Relaxed structures: Be2SeS

In Be2SeS, every S atom was replaced by O or Te. Each began in the structure of Be2SeS, and the atoms and the lattice relaxed within its symmetry.

Be2TeSe (P-4m2), relaxed in PBE (VASP):
{"group": "P-4m2", "cell": {"a": 3.843, "c": 5.423}, "sites": [["Be", "2g", 0, 0.5, 0.2296], ["Se", "1a", 0, 0, 0], ["Te", "1c", 0.5, 0.5, 0.5]]}
